Relaxed structures: Ga2Al3P3As2

In Ga2Al3P3As2, every As atom was replaced by N or Sb. Each began in the structure of Ga2Al3P3As2, and the atoms and the lattice relaxed within its symmetry.

Ga2Al3P3As2 (R3m), relaxed in HSE06:
{"group": "R3m", "cell": {"a": 3.928, "c": 48.119}, "sites": [["Al", "3a", 0, 0, 0.2008], ["Al", "3a", 0, 0, 0.4001], ["Al", "3a", 0, 0, 0.5993], ["As", "3a", 0, 0, 0.349], ["As", "3a", 0, 0, 0.7512], ["Ga", "3a", 0, 0, 0.8023], ["Ga", "3a", 0, 0, 0.9976], ["P", "3a", 0, 0, 0.1515], ["P", "3a", 0, 0, 0.5499], ["P", "3a", 0, 0, 0.9484]]}

Ga2Al3P3N2 (R3m), relaxed in PBEsol:
{"group": "R3m", "cell": {"a": 3.567, "c": 44.426}, "sites": [["Al", "3a", 0, 0, 0.1957], ["Al", "3a", 0, 0, 0.3992], ["Al", "3a", 0, 0, 0.6037], ["Ga", "3a", 0, 0, 0.0111], ["Ga", "3a", 0, 0, 0.7877], ["N", "3a", 0, 0, 0.357], ["N", "3a", 0, 0, 0.7436], ["P", "3a", 0, 0, 0.1428], ["P", "3a", 0, 0, 0.5507], ["P", "3a", 0, 0, 0.9584]]}

Ga2Al3P3N2 (R3m), relaxed in HSE06:
{"group": "R3m", "cell": {"a": 3.573, "c": 44.368}, "sites": [["Al", "3a", 0, 0, 0.1958], ["Al", "3a", 0, 0, 0.3991], ["Al", "3a", 0, 0, 0.6036], ["Ga", "3a", 0, 0, 0.011], ["Ga", "3a", 0, 0, 0.7879], ["N", "3a", 0, 0, 0.357], ["N", "3a", 0, 0, 0.7438], ["P", "3a", 0, 0, 0.1429], ["P", "3a", 0, 0, 0.5506], ["P", "3a", 0, 0, 0.9582]]}

Ga2Al3P3Sb2 (R3m), relaxed in r2SCAN:
{"group": "R3m", "cell": {"a": 4.057, "c": 49.913}, "sites": [["Al", "3a", 0, 0, 0.2024], ["Al", "3a", 0, 0, 0.3997], ["Al", "3a", 0, 0, 0.5976], ["Ga", "3a", 0, 0, 0.8071], ["Ga", "3a", 0, 0, 0.9925], ["P", "3a", 0, 0, 0.1549], ["P", "3a", 0, 0, 0.55], ["P", "3a", 0, 0, 0.9452], ["Sb", "3a", 0, 0, 0.3465], ["Sb", "3a", 0, 0, 0.7542]]}

Ga2Al3P3Sb2 (R3m), relaxed in PBEsol:
{"group": "R3m", "cell": {"a": 4.046, "c": 49.793}, "sites": [["Al", "3a", 0, 0, 0.4024], ["Al", "3a", 0, 0, 0.6003], ["Al", "3a", 0, 0, 0.7976], ["Ga", "3a", 0, 0, 0.0077], ["Ga", "3a", 0, 0, 0.1926], ["P", "3a", 0, 0, 0.055], ["P", "3a", 0, 0, 0.4501], ["P", "3a", 0, 0, 0.8452], ["Sb", "3a", 0, 0, 0.2456], ["Sb", "3a", 0, 0, 0.6534]]}

Ga2Al3P3Sb2 (R3m), relaxed in HSE06:
{"group": "R3m", "cell": {"a": 4.057, "c": 49.912}, "sites": [["Al", "3a", 0, 0, 0.2024], ["Al", "3a", 0, 0, 0.3997], ["Al", "3a", 0, 0, 0.5976], ["Ga", "3a", 0, 0, 0.8071], ["Ga", "3a", 0, 0, 0.9925], ["P", "3a", 0, 0, 0.1549], ["P", "3a", 0, 0, 0.55], ["P", "3a", 0, 0, 0.9451], ["Sb", "3a", 0, 0, 0.3466], ["Sb", "3a", 0, 0, 0.7541]]}

Ga2Al3P3Sb2 (R3m), held on the lattice of Ga2Al3P3As2, relaxed in r2SCAN:
{"group": "R3m", "cell": {"a": 3.925, "c": 48.065}, "sites": [["Al", "3a", 0, 0, 0.4024], ["Al", "3a", 0, 0, 0.6004], ["Al", "3a", 0, 0, 0.7974], ["Ga", "3a", 0, 0, 0.0079], ["Ga", "3a", 0, 0, 0.1923], ["P", "3a", 0, 0, 0.0554], ["P", "3a", 0, 0, 0.4504], ["P", "3a", 0, 0, 0.8452], ["Sb", "3a", 0, 0, 0.2453], ["Sb", "3a", 0, 0, 0.6533]]}

Ga2Al3P3Sb2 (R3m), held on the lattice of Ga2Al3P3As2, relaxed in PBEsol:
{"group": "R3m", "cell": {"a": 3.919, "c": 47.992}, "sites": [["Al", "3a", 0, 0, 0.4025], ["Al", "3a", 0, 0, 0.6004], ["Al", "3a", 0, 0, 0.7971], ["Ga", "3a", 0, 0, 0.0084], ["Ga", "3a", 0, 0, 0.1919], ["P", "3a", 0, 0, 0.0558], ["P", "3a", 0, 0, 0.4506], ["P", "3a", 0, 0, 0.8451], ["Sb", "3a", 0, 0, 0.2449], ["Sb", "3a", 0, 0, 0.6533]]}

Ga2Al3P3Sb2 (R3m), held on the lattice of Ga2Al3P3As2, relaxed in HSE06:
{"group": "R3m", "cell": {"a": 3.929, "c": 48.111}, "sites": [["Al", "3a", 0, 0, 0.2027], ["Al", "3a", 0, 0, 0.3997], ["Al", "3a", 0, 0, 0.5976], ["Ga", "3a", 0, 0, 0.8077], ["Ga", "3a", 0, 0, 0.9921], ["P", "3a", 0, 0, 0.1548], ["P", "3a", 0, 0, 0.5496], ["P", "3a", 0, 0, 0.9445], ["Sb", "3a", 0, 0, 0.3468], ["Sb", "3a", 0, 0, 0.7547]]}
